Relaxed structures: Ag2GeSTe2

In Ag2GeSTe2, every Ge atom was replaced by Si, Sn or Pb. Each began in the structure of Ag2GeSTe2, and the atoms and the lattice relaxed within its symmetry.

Ag2GeSTe2 (Cmc21), relaxed in LDA (SIESTA):
{"group": "Cmc2_1", "cell": {"a": 12.785, "b": 7.3, "c": 6.868}, "sites": [["Ag", "8b", 0.1379, 0.18, 0.9973], ["Ge", "4a", 0, 0.3465, 0.4994], ["S", "4a", 0, 0.365, 0.1449], ["Te", "8b", 0.1671, 0.1768, 0.6054]]}

Ag2SiSTe2 (Cmc21), relaxed in r2SCAN (our DFT code):
{"group": "Cmc2_1", "cell": {"a": 13.152, "b": 7.383, "c": 6.655}, "sites": [["Ag", "8b", 0.1359, 0.1599, 0.0027], ["S", "4a", 0, 0.371, 0.1546], ["Si", "4a", 0, 0.3624, 0.5027], ["Te", "8b", 0.1588, 0.2047, 0.5935]]}

Ag2SiSTe2 (Cmc21), relaxed in LDA (SIESTA):
{"group": "Cmc2_1", "cell": {"a": 12.552, "b": 7.292, "c": 6.651}, "sites": [["Ag", "8b", 0.128, 0.1674, 0.0029], ["S", "4a", 0, 0.3761, 0.8409], ["Si", "4a", 0, 0.3541, 0.4945], ["Te", "8b", 0.1656, 0.1902, 0.4045]]}

Ag2SnSTe2 (Cmc21), relaxed in LDA (SIESTA):
{"group": "Cmc2_1", "cell": {"a": 13.086, "b": 7.44, "c": 7.075}, "sites": [["Ag", "8b", 0.1445, 0.1837, 0.9966], ["S", "4a", 0, 0.3504, 0.1297], ["Sn", "4a", 0, 0.3356, 0.494], ["Te", "8b", 0.1727, 0.1633, 0.6163]]}

Ag2PbSTe2 (Cmc21), relaxed in PBEsol (our DFT code):
{"group": "Cmc2_1", "cell": {"a": 13.387, "b": 7.431, "c": 7.291}, "sites": [["Ag", "8b", 0.151, 0.1854, 0.9981], ["Pb", "4a", 0, 0.3278, 0.4823], ["S", "4a", 0, 0.3378, 0.1105], ["Te", "8b", 0.178, 0.1554, 0.6304]]}

Ag2PbSTe2 (Cmc21), relaxed in LDA (SIESTA):
{"group": "Cmc2_1", "cell": {"a": 13.226, "b": 7.421, "c": 7.284}, "sites": [["Ag", "8b", 0.1465, 0.1901, 0.9949], ["Pb", "4a", 0, 0.3163, 0.4833], ["S", "4a", 0, 0.3482, 0.1123], ["Te", "8b", 0.1821, 0.1467, 0.6321]]}

Ag2PbSTe2 (Cmc21), held on the lattice of Ag2GeSTe2, relaxed in r2SCAN (our DFT code):
{"group": "Cmc2_1", "cell": {"a": 13.209, "b": 7.403, "c": 6.861}, "sites": [["Ag", "8b", 0.1681, 0.3193, 0.9493], ["Pb", "4a", 0, 0.2436, 0.4261], ["S", "4a", 0, 0.4153, 0.0764], ["Te", "8b", 0.1893, 0.002, 0.7244]]}

Ag2PbSTe2 (Cmc21), held on the lattice of Ag2GeSTe2, relaxed in PBEsol (our DFT code):
{"group": "Cmc2_1", "cell": {"a": 12.976, "b": 7.296, "c": 6.838}, "sites": [["Ag", "8b", 0.1667, 0.3174, 0.9496], ["Pb", "4a", 0, 0.2364, 0.4304], ["S", "4a", 0, 0.4183, 0.0805], ["Te", "8b", 0.1914, 0.0024, 0.7198]]}

Ag2PbSTe2 (Cmc21), held on the lattice of Ag2GeSTe2, relaxed in LDA (SIESTA):
{"group": "Cmc2_1", "cell": {"a": 12.787, "b": 7.305, "c": 6.862}, "sites": [["Ag", "8b", 0.1542, 0.3198, 0.9352], ["Pb", "4a", 0, 0.2199, 0.4377], ["S", "4a", 0, 0.4342, 0.1046], ["Te", "8b", 0.1913, 0.0004, 0.2185]]}
